Computed properties of DyFeRu4 (Cmmm)

This crystal was built from DyFe5 (P6/mmm) by replacing 80% of the Fe by Ru in an ordered pattern.

The geometry is from PBE (420 eV cutoff) under symmetry constraints. Values from the machine-learned potential MACE-MPA-0 follow a separate relaxation.

Computing times, on virtual CPUs of a shared Intel Xeon (Granite Rapids) server
Method | k-points | One run
PBE | 9×9×10 | 80 s on 8 CPUs
MACE-MPA-0 | n/a | under 1 s on 1 CPU
One run is the wall time to compute the 6-atom cell from scratch, at fixed geometry with those k-points, plus any analysis of its bands, orbitals and charges, which differs between methods.

A machine-learned potential finds that this structure, once disturbed, distorts and gains at least 50 meV per atom. PBE: Without U the 4f levels lie too near the Fermi level. The density of states is a broadened average over interpolated bands, and can be 20% or more from the value at the Fermi level itself. Bulk DyFeRu4 was computed with parallel spins. At its relaxed geometry under PBE, the lower of two antiparallel starts ends within 15 meV per magnetic atom, so the true order is left open.

data_DyFeRu4
_symmetry_space_group_name_H-M 'Cmmm'
_symmetry_Int_Tables_number 65
_cell_length_a 5.262
_cell_length_b 8.716
_cell_length_c 4.269
_cell_angle_alpha 90
_cell_angle_beta 90
_cell_angle_gamma 90
loop_
_atom_site_label
_atom_site_fract_x
_atom_site_fract_y
_atom_site_fract_z
Fe1 0 0.5 0.5
Ru1 0 0.3533 0
Ru2 0.25 0.25 0.5
Dy1 0 0 0

Property | PBE | MACE-MPA-0
Formation energy (eV/atom) | 0.066 | 0.039
Spin moment per atom (μB) | 1.19 | n/a
Volume per atom (Å³) | 16.32 | 16.58
Bulk modulus (GPa) | n/a | 180
Density of states within 0.4 eV of E_F (states/eV per atom) | 1.83 | n/a

It has no band gap in PBE, and the states at the Fermi level are mainly Ru d and Dy f.

At 0 K, MACE-MPA-0 finds it unstable, with imaginary vibration in a supercell of 48 atoms (down to 87i cm⁻¹). In PBE it is unstable against its elements.